Relaxed structures: C32H22Br2O2

Hydrostatic pressure was applied to C32H22Br2O2. The atoms and the lattice relaxed at each pressure.

C32H22Br2O2 (P-1), relaxed in r2SCAN+D3(BJ):
{"group": "P-1", "cell": {"a": 7.858, "b": 9.16, "c": 9.328, "alpha": 65.54, "beta": 74.85, "gamma": 81.21}, "sites": [["Br", "2i", 0.1678, 0.7711, 0.7065], ["C", "2i", 0.0135, 0.2257, 0.1065], ["C", "2i", 0.0883, 0.7167, 0.3385], ["C", "2i", 0.1412, 0.8729, 0.2791], ["C", "2i", 0.1608, 0.6189, 0.2548], ["C", "2i", 0.1981, 0.2077, 0.1368], ["C", "2i", 0.2642, 0.9336, 0.1339], ["C", "2i", 0.2878, 0.6774, 0.1122], ["C", "2i", 0.3049, 0.3323, 0.7912], ["C", "2i", 0.327, 0.3887, 0.6248], ["C", "2i", 0.3315, 0.1026, 0.0631], ["C", "2i", 0.3392, 0.8343, 0.0507], ["C", "2i", 0.3456, 0.1722, 0.8809], ["C", "2i", 0.3931, 0.2857, 0.5459], ["C", "2i", 0.4178, 0.0697, 0.8009], ["C", "2i", 0.4404, 0.1272, 0.6345], ["C", "2i", 0.4782, 0.902, 0.8987], ["H", "2i", 0.0029, 0.6592, 0.9911], ["H", "2i", 0.0101, 0.3271, 0.55], ["H", "2i", 0.0155, 0.8687, 0.9238], ["H", "2i", 0.0855, 0.9457, 0.3485], ["H", "2i", 0.1201, 0.4974, 0.2989], ["H", "2i", 0.259, 0.4167, 0.8489], ["H", "2i", 0.2932, 0.5132, 0.5568], ["H", "2i", 0.3474, 0.6007, 0.0477], ["H", "2i", 0.4092, 0.3289, 0.4163], ["H", "2i", 0.4972, 0.8276, 0.8294], ["H", "2i", 0.4988, 0.0466, 0.5746], ["O", "2i", 0.2353, 0.2765, 0.2096]]}

C32H22Br2O2 (P-1), relaxed in rVV10:
{"group": "P-1", "cell": {"a": 7.86, "b": 9.158, "c": 9.286, "alpha": 65.68, "beta": 74.84, "gamma": 81.29}, "sites": [["Br", "2i", 0.1739, 0.7731, 0.6992], ["C", "2i", 0.0103, 0.228, 0.1086], ["C", "2i", 0.0858, 0.7143, 0.3407], ["C", "2i", 0.138, 0.8716, 0.2812], ["C", "2i", 0.1598, 0.6161, 0.256], ["C", "2i", 0.1959, 0.2088, 0.1393], ["C", "2i", 0.2622, 0.9332, 0.1348], ["C", "2i", 0.2876, 0.6755, 0.112], ["C", "2i", 0.3037, 0.3345, 0.7899], ["C", "2i", 0.326, 0.3913, 0.6218], ["C", "2i", 0.3299, 0.1031, 0.0643], ["C", "2i", 0.3384, 0.8336, 0.0502], ["C", "2i", 0.3447, 0.1735, 0.8801], ["C", "2i", 0.3924, 0.2879, 0.5416], ["C", "2i", 0.4175, 0.0707, 0.7988], ["C", "2i", 0.4399, 0.1286, 0.6307], ["C", "2i", 0.4782, 0.9019, 0.8968], ["H", "2i", 0.0072, 0.6548, 0.9876], ["H", "2i", 0.0131, 0.3303, 0.5466], ["H", "2i", 0.0193, 0.8653, 0.9244], ["H", "2i", 0.0811, 0.9443, 0.3519], ["H", "2i", 0.1199, 0.4935, 0.3002], ["H", "2i", 0.2572, 0.4196, 0.8481], ["H", "2i", 0.2918, 0.5165, 0.5536], ["H", "2i", 0.3484, 0.5983, 0.0468], ["H", "2i", 0.408, 0.3311, 0.4108], ["H", "2i", 0.4971, 0.8274, 0.8262], ["H", "2i", 0.4983, 0.0478, 0.5698], ["O", "2i", 0.234, 0.2776, 0.2138]]}

C32H22Br2O2 (P-1), relaxed in HSE06+D3(BJ):
{"group": "P-1", "cell": {"a": 7.898, "b": 9.167, "c": 9.349, "alpha": 65.44, "beta": 74.67, "gamma": 81.13}, "sites": [["Br", "2i", 0.1631, 0.7696, 0.7095], ["C", "2i", 0.0162, 0.2246, 0.1066], ["C", "2i", 0.0896, 0.7177, 0.3368], ["C", "2i", 0.1428, 0.8731, 0.2778], ["C", "2i", 0.162, 0.6202, 0.2536], ["C", "2i", 0.1997, 0.2069, 0.1358], ["C", "2i", 0.2661, 0.9336, 0.1336], ["C", "2i", 0.2889, 0.6785, 0.1117], ["C", "2i", 0.306, 0.3307, 0.7913], ["C", "2i", 0.3272, 0.3863, 0.6256], ["C", "2i", 0.3328, 0.1022, 0.0626], ["C", "2i", 0.3408, 0.8346, 0.0509], ["C", "2i", 0.3473, 0.1713, 0.8811], ["C", "2i", 0.3922, 0.2831, 0.5477], ["C", "2i", 0.419, 0.069, 0.8018], ["C", "2i", 0.4397, 0.1253, 0.6363], ["C", "2i", 0.4796, 0.9019, 0.8996], ["H", "2i", 0.0011, 0.3383, 0.007], ["H", "2i", 0.0093, 0.3258, 0.5524], ["H", "2i", 0.0122, 0.8711, 0.9219], ["H", "2i", 0.0866, 0.9457, 0.3472], ["H", "2i", 0.1212, 0.4989, 0.2974], ["H", "2i", 0.26, 0.4154, 0.8482], ["H", "2i", 0.2933, 0.5106, 0.5575], ["H", "2i", 0.3484, 0.6019, 0.0475], ["H", "2i", 0.407, 0.3256, 0.4185], ["H", "2i", 0.4971, 0.0445, 0.5768], ["H", "2i", 0.4986, 0.8275, 0.8307], ["O", "2i", 0.2365, 0.2753, 0.208]]}

C32H22Br2O2 (P-1), at 2 GPa, relaxed in r2SCAN+D3(BJ):
{"group": "P-1", "cell": {"a": 7.706, "b": 8.648, "c": 8.813, "alpha": 66.46, "beta": 82.55, "gamma": 76.1}, "sites": [["Br", "2i", 0.1844, 0.6814, 0.7982], ["C", "2i", 0.0097, 0.1238, 0.2189], ["C", "2i", 0.08, 0.329, 0.6902], ["C", "2i", 0.1296, 0.2807, 0.851], ["C", "2i", 0.1629, 0.2332, 0.597], ["C", "2i", 0.1894, 0.1754, 0.1824], ["C", "2i", 0.2608, 0.1343, 0.9209], ["C", "2i", 0.2955, 0.0876, 0.6659], ["C", "2i", 0.2992, 0.8006, 0.3472], ["C", "2i", 0.3196, 0.6229, 0.4169], ["C", "2i", 0.3278, 0.0771, 0.0947], ["C", "2i", 0.3412, 0.8837, 0.1801], ["C", "2i", 0.3426, 0.0357, 0.8285], ["C", "2i", 0.3853, 0.5264, 0.321], ["C", "2i", 0.415, 0.7859, 0.0853], ["C", "2i", 0.4345, 0.6082, 0.1564], ["C", "2i", 0.4809, 0.8771, 0.9111], ["H", "2i", 0.0025, 0.0319, 0.3458], ["H", "2i", 0.0161, 0.9346, 0.8622], ["H", "2i", 0.0238, 0.5581, 0.3608], ["H", "2i", 0.0649, 0.3608, 0.9186], ["H", "2i", 0.1251, 0.2717, 0.471], ["H", "2i", 0.2534, 0.8726, 0.4262], ["H", "2i", 0.284, 0.5598, 0.5461], ["H", "2i", 0.3618, 0.0114, 0.5945], ["H", "2i", 0.4003, 0.3879, 0.3747], ["H", "2i", 0.4905, 0.5332, 0.0825], ["H", "2i", 0.498, 0.2081, 0.1559], ["O", "2i", 0.2179, 0.2887, 0.2167]]}

C32H22Br2O2 (P-1), at 2 GPa, relaxed in rVV10:
{"group": "P-1", "cell": {"a": 7.765, "b": 8.651, "c": 8.828, "alpha": 66.53, "beta": 81.91, "gamma": 75.63}, "sites": [["Br", "2i", 0.1903, 0.6747, 0.8059], ["C", "2i", 0.0078, 0.1256, 0.2235], ["C", "2i", 0.0794, 0.3273, 0.6899], ["C", "2i", 0.1279, 0.2806, 0.8509], ["C", "2i", 0.1644, 0.2298, 0.5968], ["C", "2i", 0.1867, 0.1785, 0.1835], ["C", "2i", 0.2602, 0.1341, 0.9213], ["C", "2i", 0.2978, 0.0839, 0.6661], ["C", "2i", 0.2978, 0.802, 0.3504], ["C", "2i", 0.3172, 0.6233, 0.421], ["C", "2i", 0.3265, 0.0789, 0.0953], ["C", "2i", 0.341, 0.8842, 0.1823], ["C", "2i", 0.3437, 0.0335, 0.829], ["C", "2i", 0.3828, 0.5251, 0.3249], ["C", "2i", 0.4155, 0.7843, 0.0875], ["C", "2i", 0.4331, 0.6059, 0.1594], ["C", "2i", 0.4824, 0.8744, 0.9122], ["H", "2i", 0.0022, 0.9588, 0.6462], ["H", "2i", 0.015, 0.9409, 0.8518], ["H", "2i", 0.0252, 0.5596, 0.3612], ["H", "2i", 0.0616, 0.3625, 0.918], ["H", "2i", 0.1275, 0.2677, 0.4704], ["H", "2i", 0.2517, 0.8754, 0.4296], ["H", "2i", 0.2806, 0.5611, 0.5509], ["H", "2i", 0.3657, 0.0064, 0.5946], ["H", "2i", 0.3964, 0.3859, 0.379], ["H", "2i", 0.4874, 0.5293, 0.085], ["H", "2i", 0.4954, 0.2125, 0.1545], ["O", "2i", 0.214, 0.2944, 0.2165]]}

C32H22Br2O2 (P-1), at 2 GPa, relaxed in HSE06+D3(BJ):
{"group": "P-1", "cell": {"a": 7.709, "b": 8.678, "c": 8.808, "alpha": 66.31, "beta": 82.45, "gamma": 75.97}, "sites": [["Br", "2i", 0.1814, 0.6831, 0.7976], ["C", "2i", 0.01, 0.1237, 0.2172], ["C", "2i", 0.0816, 0.3285, 0.6907], ["C", "2i", 0.1315, 0.2801, 0.8512], ["C", "2i", 0.1638, 0.2332, 0.5977], ["C", "2i", 0.1902, 0.1727, 0.1832], ["C", "2i", 0.2622, 0.134, 0.921], ["C", "2i", 0.2958, 0.0878, 0.6666], ["C", "2i", 0.2993, 0.8008, 0.3463], ["C", "2i", 0.319, 0.624, 0.4157], ["C", "2i", 0.3287, 0.0764, 0.0946], ["C", "2i", 0.3422, 0.8838, 0.1797], ["C", "2i", 0.3433, 0.036, 0.8287], ["C", "2i", 0.3847, 0.5284, 0.3198], ["C", "2i", 0.416, 0.7868, 0.085], ["C", "2i", 0.4346, 0.6101, 0.1556], ["C", "2i", 0.4818, 0.8782, 0.911], ["H", "2i", 0.0026, 0.0293, 0.343], ["H", "2i", 0.0154, 0.9314, 0.8664], ["H", "2i", 0.0224, 0.5588, 0.36], ["H", "2i", 0.0672, 0.36, 0.9188], ["H", "2i", 0.1259, 0.2719, 0.4717], ["H", "2i", 0.2532, 0.8721, 0.4256], ["H", "2i", 0.2829, 0.5608, 0.545], ["H", "2i", 0.3617, 0.0122, 0.5948], ["H", "2i", 0.3989, 0.3904, 0.3732], ["H", "2i", 0.4911, 0.5355, 0.0816], ["H", "2i", 0.4972, 0.2064, 0.1562], ["O", "2i", 0.2195, 0.2821, 0.2211]]}
